Relaxed structures: Lu2Si2O7

In Lu2Si2O7, every Lu atom was replaced by Sc or Y. Each began in the structure of Lu2Si2O7, and the atoms and the lattice relaxed within its symmetry.

Sc2Si2O7 (C2/m), held on the lattice of Lu2Si2O7, relaxed in PBE (VASP):
{"group": "C2/m", "cell": {"a": 6.764, "b": 8.869, "c": 4.761, "beta": 102.28}, "sites": [["O", "2c", 0, 0, 0.5], ["O", "4i", 0.1109, 0.5, 0.2827], ["O", "8j", 0.2319, 0.1541, 0.2085], ["Sc", "4g", 0, 0.3128, 0], ["Si", "4i", 0.2193, 0, 0.4049]]}
